Relaxed structures: WMoSeTe3

The amount of As in WMoSeTe3 was varied, by putting it in place of one Te atom (site 2 of 3) in cells of 24 and 12 atoms. In each cell the atoms and the lattice relaxed.

As substituting for Te (site 2 of 3) in WMoSeTe3 (P3m1), 8.33% As, relaxed in rev-vdW-DF2 (VASP):
{"group": "P3m1", "cell": {"a": 6.903, "c": 13.764}, "sites": [["As", "1a", 0, 0, 0.3816], ["Mo", "1b", "1/3", "2/3", 0.2577], ["Mo", "3d", 0.3228, 0.1614, 0.2574], ["Se", "1b", "1/3", "2/3", 0.6203], ["Se", "3d", 0.332, 0.166, 0.6199], ["Te", "1a", 0, 0, 0.1187], ["Te", "1b", "1/3", "2/3", 0.8733], ["Te", "3d", 0.3339, 0.1669, 0.8734], ["Te", "3d", 0.5004, 0.0007, 0.1243], ["Te", "3d", 0.5008, 0.0015, 0.3911], ["W", "1a", 0, 0, 0.7379], ["W", "3d", 0.5002, 0.0004, 0.7373]]}

As substituting for Te (site 2 of 3) in WMoSeTe3 (P3m1), 16.7% As, relaxed in rev-vdW-DF2 (VASP):
12
Lattice="3.4516 -0.0008 0.1051 -1.7265 2.9905 0.0001 0.9111 0.5274 26.9302" pbc="T T T"
Te 1.223 0.719 1.965
Mo -0.561 1.683 3.824
As 1.118 0.659 5.415
Se 1.037 2.607 8.109
W 2.714 1.582 9.757
Te 0.931 2.546 11.595
Te 2.554 1.488 15.047
Mo 0.772 2.453 16.854
Te 2.442 1.424 18.737
Se 0.616 2.365 21.966
W 2.293 1.34 23.62
Te 0.51 2.304 25.452
